Relaxed structures: CaAl2Si2O8

In CaAl2Si2O8, a fraction x of the Si atoms was replaced by Ge. Every composition used one cell of 13 atoms with 2 of these sites, and the atoms and the lattice relaxed.

CaAl2Si2O8 (P-3), relaxed in SCAN+rVV10 (VASP):
{"group": "P-3", "cell": {"a": 5.101, "c": 7.338}, "sites": [["Al", "2d", "1/3", "2/3", 0.2808], ["Ca", "1a", 0, 0, 0], ["O", "2d", "1/3", "2/3", 0.5121], ["O", "6g", 0.0136, 0.3908, 0.8069], ["Si", "2d", "1/3", "2/3", 0.7275]]}

CaAl2Si2O8 (P-3), relaxed in r2SCAN+D3(BJ)-ATM (our DFT code):
{"group": "P-3", "cell": {"a": 5.099, "c": 7.341}, "sites": [["Al", "2d", "1/3", "2/3", 0.2814], ["Ca", "1a", 0, 0, 0], ["O", "2d", "1/3", "2/3", 0.513], ["O", "6g", 0.0134, 0.3898, 0.8074], ["Si", "2d", "1/3", "2/3", 0.7286]]}

CaAl2SiGeO8 (P3), relaxed in PBEsol (our DFT code):
{"group": "P3", "cell": {"a": 5.174, "c": 7.433}, "sites": [["Al", "1b", "1/3", "2/3", 0.274], ["Al", "1c", "2/3", "1/3", 0.7182], ["Ca", "1a", 0, 0, 0.0062], ["Ge", "1b", "1/3", "2/3", 0.73], ["O", "1b", "1/3", "2/3", 0.502], ["O", "1c", "2/3", "1/3", 0.487], ["O", "3d", 0.3677, 0.0026, 0.8125], ["O", "3d", 0.3945, 0.3793, 0.1911], ["Si", "1c", "2/3", "1/3", 0.2719]]}

CaAl2SiGeO8 (P3), relaxed in SCAN+rVV10 (VASP):
{"group": "P3", "cell": {"a": 5.166, "c": 7.385}, "sites": [["Al", "1b", "1/3", "2/3", 0.2714], ["Al", "1c", "2/3", "1/3", 0.7196], ["Ca", "1a", 0, 0, 0.0083], ["Ge", "1b", "1/3", "2/3", 0.7286], ["O", "1b", "1/3", "2/3", 0.4997], ["O", "1c", "2/3", "1/3", 0.4882], ["O", "3d", 0.3698, 0.0022, 0.812], ["O", "3d", 0.3977, 0.3818, 0.1917], ["Si", "1c", "2/3", "1/3", 0.2731]]}

CaAl2SiGeO8 (P3), relaxed in r2SCAN+D3(BJ)-ATM (our DFT code):
{"group": "P3", "cell": {"a": 5.162, "c": 7.402}, "sites": [["Al", "1b", "1/3", "2/3", 0.274], ["Al", "1c", "2/3", "1/3", 0.7184], ["Ca", "1a", 0, 0, 0.0065], ["Ge", "1b", "1/3", "2/3", 0.7298], ["O", "1b", "1/3", "2/3", 0.5018], ["O", "1c", "2/3", "1/3", 0.4872], ["O", "3d", 0.3692, 0.0022, 0.8116], ["O", "3d", 0.3966, 0.3813, 0.1918], ["Si", "1c", "2/3", "1/3", 0.2722]]}

CaAl2Ge2O8 (P-3), relaxed in SCAN+rVV10 (VASP):
{"group": "P-3", "cell": {"a": 5.226, "c": 7.457}, "sites": [["Al", "2d", "1/3", "2/3", 0.271], ["Ca", "1a", 0, 0, 0], ["Ge", "2d", "1/3", "2/3", 0.7264], ["O", "2d", "1/3", "2/3", 0.4986], ["O", "6g", 0.001, 0.3748, 0.8132]]}

CaAl2Ge2O8 (P-3), relaxed in r2SCAN+D3(BJ)-ATM (our DFT code):
{"group": "P-3", "cell": {"a": 5.223, "c": 7.472}, "sites": [["Al", "2d", "1/3", "2/3", 0.2731], ["Ca", "1a", 0, 0, 0], ["Ge", "2d", "1/3", "2/3", 0.7275], ["O", "2d", "1/3", "2/3", 0.5004], ["O", "6g", 0.0008, 0.3741, 0.8127]]}
